Crystal record: FeNi3Ga12 (Amm2)

This crystal was modelled from CoGa3 (P42/mnm) by replacing Co by Ni, then replacing 25% of the Ni by Fe in an ordered pattern.

Method
PBEsol: plane-wave DFT (our DFT code), gave the structure
HSE06: hybrid DFT (our DFT code), at the PBEsol geometry
MACE-MPA-0: machine-learned potential, relaxed for itself

Computing times, on virtual CPUs of a shared Intel Xeon server
Method | k-points | One run
PBEsol (our DFT code) | 5×5×5 | 2.7 min on 1 CPU
r2SCAN (VASP) | 5×5×5 | not given
HSE06 (our DFT code) | 5×5×5 | 2.8 min on 8 CPUs
MACE-MPA-0 | n/a | under 1 s on 1 CPU
One run is the wall time to compute the 16-atom cell from scratch, at fixed geometry with those k-points, plus any analysis of its bands, orbitals and charges, which differs between methods.

The properties listed below are for a state with no moment on Fe or Ni. HSE06 tends to make a metal's bands too wide and its moments too large, so a GGA is often nearer to measurement. The density of states is a broadened average over interpolated bands, and can be 20% or more from the value at the Fermi level itself.

Properties
Property | Method and value
Formation energy (eV/atom) | PBEsol gives −0.246, MACE-MPA-0 gives −0.231
Volume per atom (Å³) | PBEsol gives 15.39, MACE-MPA-0 gives 16.26
Bulk modulus (GPa) | MACE-MPA-0 gives 84
Density of states within 0.4 eV of E_F (states/eV per atom) | PBEsol gives 0.37, HSE06 gives 0.25

It has no band gap in PBEsol. It has none in HSE06 either.

Stability
At 0 K, MACE-MPA-0 finds no imaginary vibration at the zone centre. Its PBEsol energy of mixing from NiGa3 and FeGa3 in the P42/mnm structure is −7 meV/atom.

Structure
The crystal is orthorhombic (Amm2). Its primitive cell in fractional coordinates:
a, b, c = 6.157, 6.157, 6.496 Å; α, β, γ = 90°, 90°, 88.76°
Fe 0.1499 0.1499 0
Ni 0.8446 0.8446 0
Ni 0.3415 0.6481 0.5
Ni 0.6481 0.3415 0.5
Ga 0.0254 0.5077 0
Ga 0.9641 0.5691 0.5
Ga 0.5691 0.9641 0.5
Ga 0.5077 0.0254 0
Ga 0.3266 0.3266 0.2765
Ga 0.6301 0.6301 0.7736
Ga 0.1671 0.8509 0.7618
Ga 0.8509 0.1671 0.2382
Ga 0.6301 0.6301 0.2264
Ga 0.3266 0.3266 0.7235
Ga 0.8509 0.1671 0.7618
Ga 0.1671 0.8509 0.2382